PdPbZn2 (P4/mmm)

PdPbZn2 was built from PdCdZn2 (P4/mmm; itself made from CuZn by substitution) by replacing Cd by Pb.

PBEsol: plane-wave DFT (VASP), gave the structure
MACE-MPA-0: machine-learned potential, relaxed for itself

Computing times, on virtual CPUs of a shared server
Method | k-points | One run
PBEsol (VASP) | 13×13×7 | not given
r2SCAN (GPAW) | 13×13×7 | 17 min on 4 CPUs
MACE-MPA-0 | n/a | 1.1 s on 1 CPU
One run is the wall time to compute the 4-atom cell from scratch, at fixed geometry with those k-points, plus any analysis of its bands, orbitals and charges, which differs between methods.

A machine-learned potential finds that this structure, once disturbed, distorts and gains at least 49 meV per atom. The density of states is a broadened average over interpolated bands, and can be 20% or more from the value at the Fermi level itself. The Fermi velocity is from interpolated bands, which at times puts it 10 to 20% too low.

Property | Method and value
Formation energy (eV/atom) | PBEsol gives −0.125, MACE-MPA-0 gives −0.148
Volume per atom (Å³) | PBEsol gives 18.01, MACE-MPA-0 gives 19.30
Bulk modulus (GPa) | MACE-MPA-0 gives 57
Density of states at E_F (states/eV per atom) | PBEsol gives 0.39
Mean Fermi velocity (10⁵ m/s) | PBEsol gives 8.1

It has no band gap in PBEsol.

At 0 K, MACE-MPA-0 finds it unstable, with imaginary vibration in a supercell of 64 atoms (down to 48i cm⁻¹).

data_PdPbZn2
_symmetry_space_group_name_H-M 'P4/mmm'
_symmetry_Int_Tables_number 123
_cell_length_a 3.236
_cell_length_b 3.236
_cell_length_c 6.88
_cell_angle_alpha 90
_cell_angle_beta 90
_cell_angle_gamma 90
loop_
_atom_site_label
_atom_site_fract_x
_atom_site_fract_y
_atom_site_fract_z
Zn1 0.5 0.5 0.3111
Pd1 0 0 0.5
Pb1 0 0 0